Relaxed structures: Mn2SeTe

In Mn2SeTe, the spins of the Mn atoms were started parallel, alternating in sign from one plane of Mn to the next, or absent. Indices refer to the conventional cell of the ordered crystal (R3m). The atoms, the lattice and the sizes of the moments relaxed in each state.

Mn2SeTe (R3m), spins ferromagnetic, relaxed in PBEsol:
{"group": "R3m", "cell": {"a": 4.224, "c": 20.985}, "sites": [["Mn", "3a", 0, 0, 0.5077], ["Mn", "3a", 0, 0, 0.9932], ["Se", "3a", 0, 0, 0.6264], ["Te", "3a", 0, 0, 0.1227]]}

Mn2SeTe (R3m), spins alternating (0001) planes, relaxed in PBEsol:
{"group": "R3m", "cell": {"a": 4.256, "c": 19.533}, "sites": [["Mn", "3a", 0, 0, 0.0127], ["Mn", "3a", 0, 0, 0.4911], ["Se", "3a", 0, 0, 0.3685], ["Te", "3a", 0, 0, 0.8776]]}

Mn2SeTe (started in R3m), spins alternating (10-10) planes, relaxed in PBEsol:
{"group": "Cm", "cell": {"a": 7.147, "b": 4.217, "c": 7.044, "beta": 107.03}, "sites": [["Mn", "2a", 0.0029, 0.5, 0.4731], ["Mn", "2a", 0.4998, 0.5, 0.0308], ["Se", "2a", 0.3613, 0, 0.1124], ["Te", "2a", 0.386, 0.5, 0.6337]]}

Mn2SeTe (R3m), no spin, relaxed in PBEsol:
{"group": "R3m", "cell": {"a": 3.746, "c": 19.443}, "sites": [["Mn", "3a", 0, 0, 0.0113], ["Mn", "3a", 0, 0, 0.4857], ["Se", "3a", 0, 0, 0.3701], ["Te", "3a", 0, 0, 0.8829]]}
